Relaxed structures: Sn

Biaxial strain was applied to pure Sn in the (110) plane. Positive strain is tensile. The atoms and the rest of the lattice relaxed, so that the only stress is the imposed one.

Sn (Fd-3m), relaxed in PW91 (VASP):
{"group": "Fd-3m", "origin": 2, "cell": {"a": 6.655}, "sites": [["Sn", "8b", 0.125, 0.125, 0.625]]}

Sn (Fd-3m), +0.75% biaxial strain in the (110) plane, relaxed in r2SCAN (VASP):
{"group": "Imma", "cell": {"a": 4.623, "b": 4.679, "c": 6.617}, "sites": [["Sn", "4e", 0, 0.25, 0.376]]}

Sn (Fd-3m), +0.75% biaxial strain in the (110) plane, relaxed in PBEsol (Quantum ESPRESSO):
{"group": "Imma", "cell": {"a": 4.599, "b": 4.66, "c": 6.591}, "sites": [["Sn", "4e", 0, 0.25, 0.3762]]}

Sn (Fd-3m), +0.75% biaxial strain in the (110) plane, relaxed in PW91 (VASP):
{"group": "Imma", "cell": {"a": 4.682, "b": 4.741, "c": 6.704}, "sites": [["Sn", "4e", 0, 0.25, 0.3761]]}

Sn (Fd-3m), +1.5% biaxial strain in the (110) plane, relaxed in r2SCAN (VASP):
{"group": "Imma", "cell": {"a": 4.602, "b": 4.714, "c": 6.666}, "sites": [["Sn", "4e", 0, 0.25, 0.3769]]}

Sn (Fd-3m), +1.5% biaxial strain in the (110) plane, relaxed in PBEsol (Quantum ESPRESSO):
{"group": "Imma", "cell": {"a": 4.575, "b": 4.695, "c": 6.64}, "sites": [["Sn", "4e", 0, 0.25, 0.3773]]}

Sn (Fd-3m), +1.5% biaxial strain in the (110) plane, relaxed in PW91 (VASP):
{"group": "Imma", "cell": {"a": 4.66, "b": 4.776, "c": 6.754}, "sites": [["Sn", "4e", 0, 0.25, 0.377]]}

Sn (Fd-3m), +2.25% biaxial strain in the (110) plane, relaxed in r2SCAN (VASP):
{"group": "Imma", "cell": {"a": 4.582, "b": 4.749, "c": 6.716}, "sites": [["Sn", "4e", 0, 0.25, 0.3778]]}

Sn (Fd-3m), +2.25% biaxial strain in the (110) plane, relaxed in PBEsol (Quantum ESPRESSO):
{"group": "Imma", "cell": {"a": 4.555, "b": 4.73, "c": 6.689}, "sites": [["Sn", "4e", 0, 0.25, 0.3782]]}

Sn (Fd-3m), +2.25% biaxial strain in the (110) plane, relaxed in PW91 (VASP):
{"group": "Imma", "cell": {"a": 4.639, "b": 4.811, "c": 6.804}, "sites": [["Sn", "4e", 0, 0.25, 0.3779]]}

Sn (Fd-3m), +2.25% biaxial strain in the (110) plane, other dimensions held, relaxed in r2SCAN (VASP):
{"group": "Imma", "cell": {"a": 4.644, "b": 4.749, "c": 6.716}, "sites": [["Sn", "4e", 0, 0.25, 0.3767]]}

Sn (Fd-3m), +2.25% biaxial strain in the (110) plane, other dimensions held, relaxed in PBEsol (Quantum ESPRESSO):
{"group": "Imma", "cell": {"a": 4.626, "b": 4.73, "c": 6.689}, "sites": [["Sn", "4e", 0, 0.25, 0.3769]]}

Sn (Fd-3m), +2.25% biaxial strain in the (110) plane, other dimensions held, relaxed in PW91 (VASP):
{"group": "Imma", "cell": {"a": 4.705, "b": 4.811, "c": 6.804}, "sites": [["Sn", "4e", 0, 0.25, 0.3768]]}
